Computed properties of Hg2AsI (R-3m)

This crystal was built from Zn2AsI (R-3m; itself made from MgSe by substitution) by replacing Zn by Hg.

VASP relaxed the cell in PBEsol, with PBE PAW potentials (As, I, Hg), a 450 eV cutoff, Gaussian smearing of 0.1 eV. A copy was also relaxed with the machine-learned potential PET-MAD-S 1.6.

Computing times, on virtual CPUs of a shared server
Method | k-points | One run
PBEsol (VASP) | 10×10×10 | 1.8 min on 1 CPU
MS2 (VASP) | 10×10×10 | 11 min on 2 CPUs
PET-MAD-S 1.6 | n/a | under 1 s on 1 CPU
One run is the wall time to compute the 4-atom cell from scratch, at fixed geometry with those k-points, plus any analysis of its bands, orbitals and charges, which differs between methods.

A machine-learned potential finds that this structure, once disturbed, distorts and gains at least 97 meV per atom. The density of states is a broadened average over interpolated bands, and can be 20% or more from the value at the Fermi level itself. The formation energy's elemental references include the I2 molecule. The Fermi velocity is from interpolated bands, which at times puts it 10 to 20% too low.

The crystal is trigonal (R-3m). Its primitive cell in fractional coordinates:
a, b, c = 4.133, 4.133, 7.553 Å; α, β, γ = 105.88°, 90°, 120°
Hg 0.7332 0.4663 0.1995
Hg 0.2668 0.5337 0.8005
As 0 0 0
I 0.5 0 0.5

Property | Method and value
Formation energy (eV/atom) | PBEsol gives −0.049, PET-MAD-S 1.6 gives −0.018
Volume per atom (Å³) | PBEsol gives 26.50, PET-MAD-S 1.6 gives 27.73
Bulk modulus (GPa) | PET-MAD-S 1.6 gives 43
Density of states at E_F (states/eV per atom) | PBEsol gives 0.46
Mean Fermi velocity (10⁵ m/s) | PBEsol gives 5.9

It has no band gap in PBEsol.

At 0 K, PET-MAD-S 1.6 finds it unstable, with imaginary vibration at the zone centre (down to 37i cm⁻¹).